Crystal record: PdRh2Pt (I-4m2)

PdRh2Pt was modelled from RuRh2Pt (I-4m2) by replacing Ru by Pd.

How was it computed?
Structure relaxed by r2SCAN in our DFT code. Relaxed separately: PBEsol (our DFT code).

Computing times, on virtual CPUs of a shared AMD EPYC server
Method | k-points | One run
r2SCAN (our DFT code) | 13×13×13 | 89 s on 1 CPU
PBEsol (our DFT code) | 13×13×13 | 47 s on 1 CPU
TM (VASP) | 13×13×13 | not given
r2SCAN+SOC (our DFT code) | 13×13×13 | 81 s on 2 CPUs
HSE06 (our DFT code) | 11×11×11 | 53 s on 8 CPUs
HSEsol (our DFT code) | 11×11×11 | 61 s on 8 CPUs
One run is the wall time to compute the 4-atom cell from scratch, at fixed geometry with those k-points, plus any analysis of its bands, orbitals and charges, which differs between methods.

The plasma energy is the unscreened one, from the bands' slopes on the Fermi surface, which was sampled on a fine grid of its own, and not on the k-mesh. It is not the plasmon's energy, which is shifted by transitions between bands. Among metals that have been measured, Drude fits to optical data mostly come within 10% of such values for simple and noble metals. They are up to about 40% lower for transition metals and their compounds, and lower still for strongly correlated ones. The mean over directions is a root mean square. Spin-orbit coupling can matter with Pt: in tests on metals with 5d elements, it lowered the plasma energy by 5% typically and 17% at most. The resistivity is only the part that phonons cause in a perfect, ordered crystal, by the Boltzmann equation with harmonic phonons and no thermal expansion. In tests, half of 74 compounds measured 1.1 to 2 times r2SCAN's value, or 1.2 to 2.1 times PBEsol's, in part from their defects. A quarter measured more, carbides often several times as much, and a few about a third less than was computed. Spin-orbit coupling is left out, and can matter with Pt: in tests with Ta, W, Re, Ir and Pt, leaving it out put the resistivity 4 to 36% low. The mean over directions is the inverse of the mean conductivity, and is near a polycrystal's value.

Where are the atoms?
Tetragonal, I-4m2 (No. 119), with a = 3.860 Å, c = 7.723 Å
Pd 2a (0, 0, 0)
Rh 2b (0, 0, 1/2), 2d (1/2, 0, 1/4)
Pt 2c (0, 1/2, 1/4)

What does the calculation predict?
Property | Method and value
Formation energy (eV/atom) | r2SCAN gives 0.020, PBEsol gives 0.020
Volume per atom (Å³) | r2SCAN gives 14.38, PBEsol gives 14.12
Resistivity from phonons at 300 K (mean over directions), in μΩ cm | r2SCAN gives 10.53, PBEsol gives 9.12
Drude plasma energy (mean over directions), in eV | r2SCAN gives 6.62, PBEsol gives 6.74

It has no band gap in r2SCAN, and the states at the Fermi level are mainly Rh d. It has none in HSE06 or HSEsol either.

What is known of its stability?
At 0 K, r2SCAN finds no imaginary vibration in a supercell of 500 atoms.